Relaxed structures: Sr2HfTiO6

Biaxial strain was applied to Sr2HfTiO6 in the (001) plane. Positive strain is tensile. The atoms and the rest of the lattice relaxed, so that the only stress is the imposed one.

Sr2HfTiO6 (Pmm2), unstable to distortion according to a learned potential, relaxed in r2SCAN (VASP):
{"group": "Pmm2", "cell": {"a": 4.026, "b": 7.971, "c": 4.057}, "sites": [["Hf", "1a", 0, 0, 0.9275], ["O", "1a", 0, 0, 0.4325], ["O", "1b", 0, 0.5, 0.4424], ["O", "1c", 0.5, 0, 0.9409], ["O", "1d", 0.5, 0.5, 0.9327], ["O", "2g", 0, 0.2596, 0.9442], ["Sr", "2h", 0.5, 0.2605, 0.4078], ["Ti", "1b", 0, 0.5, 0.8999]]}

Sr2HfTiO6 (Pmm2), -3% biaxial strain in the (001) plane, relaxed in r2SCAN (VASP):
{"group": "Pmm2", "cell": {"a": 3.905, "b": 7.731, "c": 4.205}, "sites": [["Hf", "1a", 0, 0, 0.9136], ["O", "1a", 0, 0, 0.4404], ["O", "1b", 0, 0.5, 0.4475], ["O", "1c", 0.5, 0, 0.9808], ["O", "1d", 0.5, 0.5, 0.9311], ["O", "2g", 0, 0.26, 0.9583], ["Sr", "2h", 0.5, 0.26, 0.384], ["Ti", "1b", 0, 0.5, 0.882]]}

Sr2HfTiO6 (Pmm2), -3% biaxial strain in the (001) plane, relaxed in PBEsol (VASP):
{"group": "Pmm2", "cell": {"a": 3.89, "b": 7.694, "c": 4.219}, "sites": [["Hf", "1a", 0, 0, 0.9106], ["O", "1a", 0, 0, 0.4415], ["O", "1b", 0, 0.5, 0.4483], ["O", "1c", 0.5, 0, 0.9908], ["O", "1d", 0.5, 0.5, 0.9317], ["O", "2g", 0, 0.2604, 0.9647], ["Sr", "2h", 0.5, 0.2606, 0.3748], ["Ti", "1b", 0, 0.5, 0.8781]]}

Sr2HfTiO6 (Pmm2), -1.5% biaxial strain in the (001) plane, relaxed in r2SCAN (VASP):
{"group": "Pmm2", "cell": {"a": 3.966, "b": 7.851, "c": 4.111}, "sites": [["Hf", "1a", 0, 0, 0.9232], ["O", "1a", 0, 0, 0.4353], ["O", "1b", 0, 0.5, 0.4437], ["O", "1c", 0.5, 0, 0.9576], ["O", "1d", 0.5, 0.5, 0.9316], ["O", "2g", 0, 0.2597, 0.9496], ["Sr", "2h", 0.5, 0.2601, 0.3984], ["Ti", "1b", 0, 0.5, 0.8925]]}

Sr2HfTiO6 (Pmm2), -1.5% biaxial strain in the (001) plane, relaxed in PBEsol (VASP):
{"group": "Pmm2", "cell": {"a": 3.951, "b": 7.813, "c": 4.12}, "sites": [["Hf", "1a", 0, 0, 0.921], ["O", "1a", 0, 0, 0.4379], ["O", "1b", 0, 0.5, 0.4433], ["O", "1c", 0.5, 0, 0.9746], ["O", "1d", 0.5, 0.5, 0.9309], ["O", "2g", 0, 0.2601, 0.9554], ["Sr", "2h", 0.5, 0.2609, 0.3874], ["Ti", "1b", 0, 0.5, 0.8868]]}

Sr2HfTiO6 (Pmm2), +1.5% biaxial strain in the (001) plane, relaxed in r2SCAN (VASP):
{"group": "Pmm2", "cell": {"a": 4.086, "b": 8.09, "c": 4.02}, "sites": [["Hf", "1a", 0, 0, 0.9289], ["O", "1a", 0, 0, 0.4317], ["O", "1b", 0, 0.5, 0.4412], ["O", "1c", 0.5, 0, 0.9369], ["O", "1d", 0.5, 0.5, 0.9329], ["O", "2g", 0, 0.2596, 0.9406], ["Sr", "2h", 0.5, 0.2611, 0.4116], ["Ti", "1b", 0, 0.5, 0.904]]}

Sr2HfTiO6 (Pmm2), +1.5% biaxial strain in the (001) plane, relaxed in PBEsol (VASP):
{"group": "Pmm2", "cell": {"a": 4.071, "b": 8.051, "c": 4.018}, "sites": [["Hf", "1a", 0, 0, 0.929], ["O", "1a", 0, 0, 0.4334], ["O", "1b", 0, 0.5, 0.4417], ["O", "1c", 0.5, 0, 0.9443], ["O", "1d", 0.5, 0.5, 0.9335], ["O", "2g", 0, 0.2599, 0.9456], ["Sr", "2h", 0.5, 0.2616, 0.4031], ["Ti", "1b", 0, 0.5, 0.9007]]}

Sr2HfTiO6 (Pmm2), +3% biaxial strain in the (001) plane, relaxed in r2SCAN (VASP):
{"group": "Pmm2", "cell": {"a": 4.147, "b": 8.21, "c": 3.989}, "sites": [["Hf", "1a", 0, 0, 0.9295], ["O", "1a", 0, 0, 0.4313], ["O", "1b", 0, 0.5, 0.4403], ["O", "1c", 0.5, 0, 0.9351], ["O", "1d", 0.5, 0.5, 0.9329], ["O", "2g", 0, 0.2597, 0.9384], ["Sr", "2h", 0.5, 0.2618, 0.4136], ["Ti", "1b", 0, 0.5, 0.9071]]}

Sr2HfTiO6 (Pmm2), +3% biaxial strain in the (001) plane, relaxed in PBEsol (VASP):
{"group": "Pmm2", "cell": {"a": 4.131, "b": 8.17, "c": 3.986}, "sites": [["Hf", "1a", 0, 0, 0.9301], ["O", "1a", 0, 0, 0.4329], ["O", "1b", 0, 0.5, 0.441], ["O", "1c", 0.5, 0, 0.9408], ["O", "1d", 0.5, 0.5, 0.934], ["O", "2g", 0, 0.26, 0.943], ["Sr", "2h", 0.5, 0.2623, 0.4055], ["Ti", "1b", 0, 0.5, 0.9042]]}

Sr2HfTiO6 (Pmm2), +3% biaxial strain in the (001) plane, other dimensions held, relaxed in r2SCAN (VASP):
{"group": "Pmm2", "cell": {"a": 4.147, "b": 8.21, "c": 4.058}, "sites": [["Hf", "1a", 0, 0, 0.9291], ["O", "1a", 0, 0, 0.433], ["O", "1b", 0, 0.5, 0.447], ["O", "1c", 0.5, 0, 0.9404], ["O", "1d", 0.5, 0.5, 0.9361], ["O", "2g", 0, 0.2597, 0.9436], ["Sr", "2h", 0.5, 0.2615, 0.4034], ["Ti", "1b", 0, 0.5, 0.9003]]}

Sr2HfTiO6 (Pmm2), +3% biaxial strain in the (001) plane, other dimensions held, relaxed in PBEsol (VASP):
{"group": "Pmm2", "cell": {"a": 4.131, "b": 8.17, "c": 4.058}, "sites": [["Hf", "1a", 0, 0, 0.9294], ["O", "1a", 0, 0, 0.4351], ["O", "1b", 0, 0.5, 0.4482], ["O", "1c", 0.5, 0, 0.9488], ["O", "1d", 0.5, 0.5, 0.9383], ["O", "2g", 0, 0.26, 0.9493], ["Sr", "2h", 0.5, 0.2619, 0.3919], ["Ti", "1b", 0, 0.5, 0.8978]]}
